Relaxed structures: TiVFe2

Biaxial strain was applied to TiVFe2 in the (001) plane. Positive strain is tensile. The atoms and the rest of the lattice relaxed, so that the only stress is the imposed one.

TiVFe2 (P4/mmm), -1% biaxial strain in the (001) plane, spin-polarized, relaxed in PBEsol (VASP):
{"group": "P4/mmm", "cell": {"a": 2.836, "c": 5.852}, "sites": [["Fe", "2g", 0, 0, 0.2392], ["Ti", "1d", 0.5, 0.5, 0.5], ["V", "1c", 0.5, 0.5, 0]]}

TiVFe2 (P4/mmm), +1% biaxial strain in the (001) plane, spin-polarized, relaxed in PBEsol (VASP):
{"group": "P4/mmm", "cell": {"a": 2.893, "c": 5.732}, "sites": [["Fe", "2g", 0, 0, 0.2404], ["Ti", "1d", 0.5, 0.5, 0.5], ["V", "1c", 0.5, 0.5, 0]]}

TiVFe2 (P4/mmm), +2% biaxial strain in the (001) plane, spin-polarized, relaxed in PBEsol (VASP):
{"group": "P4/mmm", "cell": {"a": 2.922, "c": 5.68}, "sites": [["Fe", "2g", 0, 0, 0.2408], ["Ti", "1d", 0.5, 0.5, 0.5], ["V", "1c", 0.5, 0.5, 0]]}

TiVFe2 (P4/mmm), +2% biaxial strain in the (001) plane, other dimensions held, spin-polarized, relaxed in PBEsol (VASP):
{"group": "P4/mmm", "cell": {"a": 2.922, "c": 5.79}, "sites": [["Fe", "2g", 0, 0, 0.2396], ["Ti", "1d", 0.5, 0.5, 0.5], ["V", "1c", 0.5, 0.5, 0]]}
